Relaxed structures: W2Pt4Ni3

Films of W2Pt4Ni3 were cut with (001) or (100) faces. Each has the bulk's composition, and bare surfaces. Indices refer to the conventional cell of the ordered crystal (C2/m). The in-plane lattice was held at the bulk's, and all atoms relaxed.

The (001) surface of W2Pt4Ni3 (C2/m), 15.1 Å film, relaxed in r2SCAN:
18
Lattice="3.785 0 0 -1.8925 4.3057 0 0 0 27.238" pbc="T T F"
Ni 1.892 0.007 6.613
Pt 0 1.863 7.318
W 1.892 3.516 7.997
Pt 1.892 0.956 9.031
Ni 0 2.619 9.886
Pt 1.892 4.292 10.652
W 1.892 1.722 11.606
Pt 0 3.399 12.376
Ni 0 0.952 13.192
Ni 1.892 2.562 14.046
Pt 1.892 0.115 14.862
W 0 1.793 15.632
Pt 1.892 3.528 16.586
Ni 1.892 0.895 17.352
Pt 0 2.558 18.207
W 1.892 4.304 19.241
Pt 1.892 1.651 19.92
Ni 0 3.508 20.625

The (001) surface of W2Pt4Ni3 (C2/m), 15.1 Å film, relaxed in PBEsol:
18
Lattice="3.7699 0 0 -1.8849 4.2884 0 0 0 27.238" pbc="T T F"
Ni 0 4.286 6.64
Pt 0 1.837 7.345
W 1.885 3.489 8.027
Pt 1.885 0.941 9.049
Ni 0 2.605 9.895
Pt 1.885 4.273 10.668
W 1.885 1.713 11.611
Pt 0 3.386 12.382
Ni 0 0.943 13.197
Ni 1.885 2.557 14.041
Pt 1.885 0.114 14.856
W 0 1.787 15.627
Pt 1.885 3.515 16.57
Ni 1.885 0.896 17.343
Pt 0 2.559 18.189
W 0 0.011 19.211
Pt 1.885 1.663 19.893
Ni 0 3.503 20.598

The (100) surface of W2Pt4Ni3 (C2/m), 8.1 Å film, relaxed in r2SCAN:
18
Lattice="3.785 0 0 0 7.9926 0 0 0 19.8705" pbc="T T F"
Pt 0 7.796 6.612
Ni 0 2.714 6.684
W 0 5.271 6.768
Pt 1.892 3.922 7.721
Ni 1.892 6.564 7.761
Pt 1.892 1.271 7.874
W 0 0.024 9.225
Pt 0 5.193 9.292
Ni 0 2.524 9.373
Ni 1.892 1.261 10.498
W 1.892 3.761 10.646
Pt 1.892 6.584 10.579
Pt 0 2.514 11.997
Ni 0 5.214 12.109
Pt 0 7.856 12.15
W 1.892 6.506 13.103
Ni 1.892 1.071 13.187
Pt 1.892 3.982 13.258

The (100) surface of W2Pt4Ni3 (C2/m), 8.1 Å film, relaxed in PBEsol:
18
Lattice="3.7699 0 0 0 7.9652 0 0 0 19.8705" pbc="T T F"
Pt 0 7.785 6.635
Ni 0 2.689 6.724
W 0 5.263 6.763
Pt 1.885 3.917 7.739
Ni 1.885 6.549 7.789
Pt 1.885 1.27 7.892
W 0 0.016 9.239
Pt 0 5.182 9.288
Ni 0 2.518 9.369
Ni 1.885 1.253 10.502
W 1.885 3.756 10.632
Pt 1.885 6.555 10.582
Pt 0 2.502 11.979
Ni 0 5.188 12.082
Pt 0 7.82 12.131
Ni 1.885 1.083 13.146
W 1.885 6.474 13.107
Pt 1.885 3.952 13.236
